Relaxed structures: GaAl2P3

One point defect at a time was put into GaAl2P3: Al vacancy (site 1 of 2); P-on-Ga antisite. The perfect cell has 24 atoms. Its lattice was held, and the atoms relaxed.

A neutral Al vacancy (site 1 of 2) in GaAl2P3 (P3m1), 24-atom cell, spin-polarized, relaxed in PBEsol (Quantum ESPRESSO):
{"group": "P3m1", "cell": {"a": 7.719, "c": 9.452}, "sites": [["Al", "1b", "1/3", "2/3", 0.6708], ["Al", "3d", 0.001, 0.5005, 0.3317], ["Al", "3d", 0.3321, 0.1661, 0.6628], ["Ga", "1c", "2/3", "1/3", 0.9995], ["Ga", "3d", 0.1637, 0.3274, 0.0039], ["P", "1a", 0, 0, 0.0975], ["P", "1b", "1/3", "2/3", 0.4184], ["P", "1c", "2/3", "1/3", 0.749], ["P", "3d", 0.0009, 0.5005, 0.0816], ["P", "3d", 0.1655, 0.3309, 0.7515], ["P", "3d", 0.3302, 0.1651, 0.4123]]}

A neutral P-on-Ga antisite in GaAl2P3 (P3m1), 24-atom cell, spin-polarized, relaxed in PBEsol (Quantum ESPRESSO):
{"group": "P3m1", "cell": {"a": 7.719, "c": 9.452}, "sites": [["Al", "1b", "1/3", "2/3", 0.3348], ["Al", "1c", "2/3", "1/3", 0.6676], ["Al", "3d", 0.1667, 0.3334, 0.6677], ["Al", "3d", 0.3338, 0.1669, 0.3327], ["Ga", "3d", 0.0025, 0.5013, 0.9984], ["P", "1a", 0, 0, 0.0012], ["P", "1a", 0, 0, 0.7532], ["P", "1b", "1/3", "2/3", 0.0846], ["P", "1c", "2/3", "1/3", 0.4173], ["P", "3d", 0.0002, 0.5001, 0.7497], ["P", "3d", 0.1661, 0.3323, 0.4168], ["P", "3d", 0.3378, 0.1689, 0.0818]]}
